Relaxed structures: IrIn3

One point defect at a time was put into IrIn3: In vacancy (3-fold site); In vacancy (12-fold site); Ir vacancy. The perfect cell has 24 atoms. Its lattice was held, and the atoms relaxed.

IrIn3 (Cmcm), relaxed in r2SCAN+SOC:
{"group": "Cmcm", "cell": {"a": 3.997, "b": 9.626, "c": 8.691}, "sites": [["In", "4c", 0, 0.0588, 0.75], ["In", "8f", 0, 0.3552, 0.5498], ["Ir", "4c", 0, 0.2293, 0.25]]}

A neutral In vacancy (3-fold site) in IrIn3 (Cmcm), 24-atom cell, relaxed in r2SCAN:
{"group": "Amm2", "cell": {"a": 8.716, "b": 11.959, "c": 9.626}, "sites": [["In", "2b", 0.5, 0, 0.3829], ["In", "4c", 0.1795, 0, 0.9953], ["In", "4c", 0.3032, 0, 0.704], ["In", "4d", 0, 0.1755, 0.7794], ["In", "4e", 0.5, 0.1719, 0.8928], ["In", "8f", 0.1955, 0.1483, 0.4685], ["In", "8f", 0.2974, 0.1723, 0.1799], ["Ir", "2a", 0, 0, 0.5952], ["Ir", "2b", 0.5, 0, 0.0941], ["Ir", "4d", 0, 0.1827, 0.056], ["Ir", "4e", 0.5, 0.1614, 0.6023]]}

A neutral In vacancy (3-fold site) in IrIn3 (Cmcm), 24-atom cell, relaxed in PBEsol:
{"group": "Amm2", "cell": {"a": 8.666, "b": 11.82, "c": 9.605}, "sites": [["In", "2b", 0.5, 0, 0.3808], ["In", "4c", 0.1805, 0, 0.9961], ["In", "4c", 0.3003, 0, 0.7062], ["In", "4d", 0, 0.1741, 0.7813], ["In", "4e", 0.5, 0.172, 0.8924], ["In", "8f", 0.1962, 0.1478, 0.4667], ["In", "8f", 0.2979, 0.1737, 0.1801], ["Ir", "2a", 0, 0, 0.5934], ["Ir", "2b", 0.5, 0, 0.0936], ["Ir", "4d", 0, 0.1836, 0.0583], ["Ir", "4e", 0.5, 0.1588, 0.6007]]}

A neutral In vacancy (3-fold site) in IrIn3 (Cmcm), 24-atom cell, relaxed in r2SCAN+SOC:
{"group": "Amm2", "cell": {"a": 8.691, "b": 11.99, "c": 9.626}, "sites": [["In", "2b", 0.5, 0, 0.3828], ["In", "4c", 0.1794, 0, 0.9952], ["In", "4c", 0.3037, 0, 0.7035], ["In", "4d", 0, 0.176, 0.7794], ["In", "4e", 0.5, 0.1719, 0.8925], ["In", "8f", 0.1957, 0.1484, 0.469], ["In", "8f", 0.2971, 0.1719, 0.1799], ["Ir", "2a", 0, 0, 0.5963], ["Ir", "2b", 0.5, 0, 0.0932], ["Ir", "4d", 0, 0.1825, 0.0558], ["Ir", "4e", 0.5, 0.1619, 0.6022]]}

A neutral In vacancy (12-fold site) in IrIn3 (Cmcm), 24-atom cell, relaxed in r2SCAN:
23
Lattice="5.9794 4.8131 0 -5.9794 4.8131 0 0 0 8.7163" pbc="T T T"
In -3.986 6.153 0.5
In -0.043 6.179 0.462
In 4.029 6.179 0.462
Ir 1.993 7.104 2.003
Ir -0.016 2.264 2.227
In -2.022 4.302 2.248
In 1.993 4.289 2.189
Ir -1.977 7.077 2.227
In 0.029 9.115 2.248
In -3.986 6.115 3.905
In 0.272 6.525 3.992
In 3.715 6.525 3.992
In 0.029 3.434 4.805
In 3.957 3.434 4.805
In 0.054 0.411 6.433
In -2.047 5.224 6.433
Ir 1.993 2.465 6.516
In 1.993 5.383 6.483
Ir -1.871 2.468 6.604
Ir -0.122 7.281 6.604
In -3.986 3.361 8.105
In 0.056 3.398 8.282
In 3.931 3.398 8.282

A neutral In vacancy (12-fold site) in IrIn3 (Cmcm), 24-atom cell, relaxed in PBEsol:
23
Lattice="5.9099 4.8026 0 -5.9099 4.8026 0 0 0 8.666" pbc="T T T"
In -3.94 6.127 0.486
In -0.05 6.159 0.451
In 3.99 6.159 0.451
Ir 1.97 7.093 1.987
Ir -0.01 2.264 2.216
In -1.992 4.293 2.235
In 1.97 4.284 2.182
Ir -1.96 7.066 2.216
In 0.022 9.096 2.235
In -3.94 6.071 3.897
In 0.259 6.492 3.967
In 3.681 6.492 3.967
In 0.037 3.442 4.771
In 3.903 3.442 4.771
In 0.049 0.411 6.389
In -2.019 5.213 6.389
Ir 1.97 2.462 6.484
In 1.97 5.371 6.463
Ir -1.852 2.463 6.56
Ir -0.118 7.266 6.56
In -3.94 3.37 8.068
In 0.056 3.402 8.242
In 3.884 3.402 8.242

A neutral In vacancy (12-fold site) in IrIn3 (Cmcm), 24-atom cell, relaxed in r2SCAN+SOC:
23
Lattice="5.9952 4.8129 0 -5.9952 4.8129 0 0 0 8.6912" pbc="T T T"
In -3.997 6.156 0.498
In -0.042 6.179 0.461
In 4.038 6.179 0.461
Ir 1.998 7.105 1.998
Ir -0.017 2.261 2.221
In -2.03 4.301 2.241
In 1.998 4.289 2.183
Ir -1.981 7.074 2.221
In 0.031 9.114 2.241
In -3.997 6.124 3.895
In 0.271 6.524 3.979
In 3.726 6.524 3.979
In 0.028 3.431 4.791
In 3.969 3.431 4.791
In 0.051 0.413 6.418
In -2.049 5.226 6.418
Ir 1.998 2.464 6.498
In 1.998 5.383 6.461
Ir -1.876 2.469 6.584
Ir -0.122 7.282 6.584
In -3.997 3.36 8.078
In 0.055 3.395 8.26
In 3.941 3.395 8.26

A neutral Ir vacancy in IrIn3 (Cmcm), 24-atom cell, relaxed in r2SCAN:
{"group": "Amm2", "cell": {"a": 8.716, "b": 11.959, "c": 9.626}, "sites": [["In", "2a", 0, 0, 0.2682], ["In", "2b", 0.5, 0, 0.3916], ["In", "4c", 0.1869, 0, 0.9718], ["In", "4c", 0.313, 0, 0.6987], ["In", "4d", 0, 0.1822, 0.7836], ["In", "4e", 0.5, 0.1721, 0.8916], ["In", "8f", 0.2034, 0.1555, 0.4799], ["In", "8f", 0.2978, 0.163, 0.1838], ["Ir", "2b", 0.5, 0, 0.098], ["Ir", "4d", 0, 0.1797, 0.0619], ["Ir", "4e", 0.5, 0.1708, 0.6044]]}

A neutral Ir vacancy in IrIn3 (Cmcm), 24-atom cell, relaxed in PBEsol:
{"group": "Amm2", "cell": {"a": 8.666, "b": 11.82, "c": 9.605}, "sites": [["In", "2a", 0, 0, 0.2683], ["In", "2b", 0.5, 0, 0.3904], ["In", "4c", 0.1887, 0, 0.9732], ["In", "4c", 0.3111, 0, 0.6997], ["In", "4d", 0, 0.178, 0.7831], ["In", "4e", 0.5, 0.1723, 0.8911], ["In", "8f", 0.2011, 0.1544, 0.4787], ["In", "8f", 0.2978, 0.1644, 0.1849], ["Ir", "2b", 0.5, 0, 0.0969], ["Ir", "4d", 0, 0.179, 0.0634], ["Ir", "4e", 0.5, 0.1695, 0.6028]]}

A neutral Ir vacancy in IrIn3 (Cmcm), 24-atom cell, relaxed in r2SCAN+SOC:
{"group": "Amm2", "cell": {"a": 8.691, "b": 11.99, "c": 9.626}, "sites": [["In", "2a", 0, 0, 0.2685], ["In", "2b", 0.5, 0, 0.3916], ["In", "4c", 0.1874, 0, 0.9719], ["In", "4c", 0.3124, 0, 0.6982], ["In", "4d", 0, 0.182, 0.7835], ["In", "4e", 0.5, 0.172, 0.8917], ["In", "8f", 0.2037, 0.1559, 0.4799], ["In", "8f", 0.2977, 0.1629, 0.1839], ["Ir", "2b", 0.5, 0, 0.0977], ["Ir", "4d", 0, 0.1796, 0.0619], ["Ir", "4e", 0.5, 0.1708, 0.6045]]}
